Monoclinic Ho2Fe17C from first principles

The starting structure is Materials Project mp-1224201.

Method
VASP relaxed the atoms and the lattice in PBE, with PBE PAW potentials (C, Fe_pv, Ho_3), a 520 eV cutoff, Gaussian smearing of 0.1 eV and 4×4×4 k-points along the computed cell's own vectors. The spins are collinear and spin–orbit coupling is left out, so no moment has an orbital part. An atom's moment is the part within a sphere round it, so the atoms' moments needn't add up to the cell's. In a test, such moments on V to Ni lay typically 0.2 to 0.4 μB from measured ordered moments.

Computing times, on virtual CPUs of a shared server
Method | k-points | Work | Runs | Total CPU time
PBE (VASP) | 4×4×4 | 1 cell of 20 atoms, relaxed | 2 | 1.7 h
A total includes any relaxation, mostly from another method's geometry, and further runs for band edges, spin states, other properties or references, whose cells and meshes can differ.

The 4f electrons of Ho are frozen in the core, as in Ho³⁺, so no computed moment includes theirs. By Hund's rules the free ion has 10 μB, from spin and orbit together, and a crystal's field can lower that. The PBE formation energy is against the pure elements, each relaxed by the same method, and has no fitted corrections. In a test on known compounds, such values lay typically 0.05 eV per atom from measured enthalpies, and over 0.18 in one case of ten. It doesn't show whether the crystal is stable against other compounds.

Structure
The crystal is monoclinic (C2/m). Its 20-atom cell in extended XYZ format, in Å:
20
Lattice="4.7914 -4.2857 -0.0015 4.7914 4.2857 -0.0015 -1.0193 0 6.3035" pbc="T T T"
C 4.791 0 -0.001
Fe 4.791 1.837 -0.001
Fe 5.891 -3.033 1.844
Fe 2.673 -3.033 4.457
Fe 2.673 3.033 4.457
Fe 5.891 3.033 1.844
Fe 4.791 -1.837 -0.001
Fe 0.007 0 5.691
Fe 8.557 0 0.61
Fe -0.51 0 3.152
Fe 2.396 -2.143 -0.001
Fe 2.396 2.143 -0.001
Fe 3.52 -2.167 2.172
Fe 5.424 0 5.347
Fe 3.52 2.167 2.172
Fe 5.044 2.167 4.129
Fe 3.139 0 0.954
Fe 5.044 -2.167 4.129
Ho 2.584 0 4.104
Ho 5.979 0 2.196

Spin moments in μB, without the 4f electrons of Ho, in the same order of atoms:
PBE: −0.14 1.67 2.42 2.42 2.42 2.42 1.67 2.63 2.63 2.17 2.32 2.32 2.46 1.95 2.46 2.46 1.95 2.46 −0.43 −0.43

Results
Property | Method and value
Net spin moment of the 20-atom cell, without the 4f electrons of Ho | PBE gives 37.21 μB
Formation energy | PBE gives −0.043 eV/atom
Volume | PBE gives 12.94 Å³ per atom

In PBE the state given has antiparallel spins that don't cancel, and no gap or one of under 0.1 eV. Its spins started with sizes of 3 μB on Fe. The crystal was relaxed from a start with parallel spins. No other order was tried, so the true one is left open. The relaxation kept the symmetry of the atoms and their starting spins. Any distortions of under 0.02 Å were then averaged out.